Relaxed structures: GaAl2N3

In GaAl2N3, one Al atom in 16 (site 1 of 3) was replaced by Sc or Pb. All runs used one cell of 48 atoms, in which the atoms and the lattice relaxed.

GaAl2N3 (Pmmm), relaxed in PBE (VASP):
{"group": "Pmmm", "cell": {"a": 2.927, "b": 4.142, "c": 8.791}, "sites": [["Al", "1a", 0, 0, 0], ["Al", "1h", 0.5, 0.5, 0.5], ["Al", "2q", 0, 0, 0.3361], ["Ga", "2t", 0.5, 0.5, 0.1692], ["N", "1d", 0.5, 0, 0.5], ["N", "1e", 0, 0.5, 0], ["N", "2r", 0, 0.5, 0.3408], ["N", "2s", 0.5, 0, 0.1679]]}

GaAl2N3 (Pmmm), relaxed in r2SCAN (VASP):
{"group": "Pmmm", "cell": {"a": 2.9, "b": 4.104, "c": 8.707}, "sites": [["Al", "1d", 0.5, 0, 0.5], ["Al", "1e", 0, 0.5, 0], ["Al", "2r", 0, 0.5, 0.336], ["Ga", "2s", 0.5, 0, 0.1692], ["N", "1a", 0, 0, 0], ["N", "1h", 0.5, 0.5, 0.5], ["N", "2q", 0, 0, 0.3404], ["N", "2t", 0.5, 0.5, 0.1679]]}

Sc substituting for Al (site 1 of 3) in GaAl2N3 (Pmmm), 1 in 16, relaxed in PBE (VASP):
{"group": "Fmm2", "cell": {"a": 8.323, "b": 11.774, "c": 17.675}, "sites": [["Al", "4a", 0, 0, 0.0835], ["Al", "4a", 0, 0, 0.2505], ["Al", "4a", 0, 0, 0.4182], ["Al", "4a", 0, 0, 0.5817], ["Al", "4a", 0, 0, 0.7476], ["Al", "8c", 0, 0.2475, 0.4183], ["Al", "8c", 0, 0.2494, 0.2494], ["Al", "8c", 0, 0.2494, 0.5826], ["Al", "16e", 0.2482, 0.1259, 0.501], ["Ga", "16e", 0.2488, 0.1258, 0.3339], ["Ga", "16e", 0.2499, 0.1251, 0.1654], ["N", "8b", 0.25, 0.25, 0.0804], ["N", "8b", 0.25, 0.25, 0.2492], ["N", "8b", 0.25, 0.25, 0.4205], ["N", "8c", 0, 0.1244, 0.665], ["N", "8c", 0, 0.1245, 0.167], ["N", "8c", 0, 0.125, 0.3336], ["N", "8c", 0, 0.1255, 0.5008], ["N", "8c", 0, 0.13, 0.0033], ["N", "8c", 0, 0.131, 0.8296], ["N", "8d", 0.2386, 0, 0.4209], ["N", "8d", 0.2492, 0, 0.7502], ["N", "8d", 0.2493, 0, 0.0797], ["Sc", "4a", 0, 0, 0.9167]]}

Sc substituting for Al (site 1 of 3) in GaAl2N3 (Pmmm), 1 in 16, relaxed in r2SCAN (VASP):
{"group": "Fmm2", "cell": {"a": 8.251, "b": 11.667, "c": 17.513}, "sites": [["Al", "4a", 0, 0, 0.0835], ["Al", "4a", 0, 0, 0.2505], ["Al", "4a", 0, 0, 0.4182], ["Al", "4a", 0, 0, 0.5817], ["Al", "4a", 0, 0, 0.7476], ["Al", "8c", 0, 0.2475, 0.4182], ["Al", "8c", 0, 0.2493, 0.2493], ["Al", "8c", 0, 0.2493, 0.5827], ["Al", "16e", 0.2482, 0.1259, 0.501], ["Ga", "16e", 0.2485, 0.1258, 0.3337], ["Ga", "16e", 0.2499, 0.1251, 0.1655], ["N", "8b", 0.25, 0.25, 0.0806], ["N", "8b", 0.25, 0.25, 0.2492], ["N", "8b", 0.25, 0.25, 0.4203], ["N", "8c", 0, 0.1244, 0.6651], ["N", "8c", 0, 0.1245, 0.167], ["N", "8c", 0, 0.125, 0.3336], ["N", "8c", 0, 0.1254, 0.5008], ["N", "8c", 0, 0.1301, 0.0035], ["N", "8c", 0, 0.1311, 0.8295], ["N", "8d", 0.2384, 0, 0.4207], ["N", "8d", 0.2493, 0, 0.7501], ["N", "8d", 0.2494, 0, 0.08], ["Sc", "4a", 0, 0, 0.9166]]}

Pb substituting for Al (site 1 of 3) in GaAl2N3 (Pmmm), 1 in 16, relaxed in PBE (VASP):
{"group": "Fmm2", "cell": {"a": 8.395, "b": 11.873, "c": 17.821}, "sites": [["Al", "4a", 0, 0, 0.0857], ["Al", "4a", 0, 0, 0.2514], ["Al", "4a", 0, 0, 0.4175], ["Al", "4a", 0, 0, 0.5808], ["Al", "4a", 0, 0, 0.7451], ["Al", "8c", 0, 0.2444, 0.4184], ["Al", "8c", 0, 0.2468, 0.2474], ["Al", "8c", 0, 0.247, 0.584], ["Al", "16e", 0.2461, 0.1272, 0.5021], ["Ga", "16e", 0.2472, 0.1277, 0.3323], ["Ga", "16e", 0.25, 0.1248, 0.1653], ["N", "8b", 0.25, 0.25, 0.0813], ["N", "8b", 0.25, 0.25, 0.2479], ["N", "8b", 0.25, 0.25, 0.4208], ["N", "8c", 0, 0.1234, 0.1684], ["N", "8c", 0, 0.1237, 0.6638], ["N", "8c", 0, 0.1244, 0.3333], ["N", "8c", 0, 0.1257, 0.5015], ["N", "8c", 0, 0.1353, 0.0074], ["N", "8c", 0, 0.1382, 0.8258], ["N", "8d", 0.2288, 0, 0.4219], ["N", "8d", 0.2471, 0, 0.7505], ["N", "8d", 0.2482, 0, 0.0798], ["Pb", "4a", 0, 0, 0.9164]]}

Pb substituting for Al (site 1 of 3) in GaAl2N3 (Pmmm), 1 in 16, relaxed in r2SCAN (VASP):
{"group": "Fmm2", "cell": {"a": 8.319, "b": 11.763, "c": 17.65}, "sites": [["Al", "4a", 0, 0, 0.0857], ["Al", "4a", 0, 0, 0.2514], ["Al", "4a", 0, 0, 0.4175], ["Al", "4a", 0, 0, 0.5809], ["Al", "4a", 0, 0, 0.7453], ["Al", "8c", 0, 0.2446, 0.4183], ["Al", "8c", 0, 0.2467, 0.2475], ["Al", "8c", 0, 0.2471, 0.5841], ["Al", "16e", 0.2461, 0.1272, 0.5022], ["Ga", "16e", 0.2472, 0.1276, 0.3323], ["Ga", "16e", 0.25, 0.1249, 0.6653], ["N", "8b", 0.25, 0.25, 0.0816], ["N", "8b", 0.25, 0.25, 0.2479], ["N", "8b", 0.25, 0.25, 0.4205], ["N", "8c", 0, 0.1235, 0.1684], ["N", "8c", 0, 0.1237, 0.6639], ["N", "8c", 0, 0.1245, 0.3332], ["N", "8c", 0, 0.1257, 0.5015], ["N", "8c", 0, 0.1357, 0.0077], ["N", "8c", 0, 0.1384, 0.8255], ["N", "8d", 0.2282, 0, 0.4214], ["N", "8d", 0.2474, 0, 0.7504], ["N", "8d", 0.2484, 0, 0.0801], ["Pb", "4a", 0, 0, 0.9164]]}
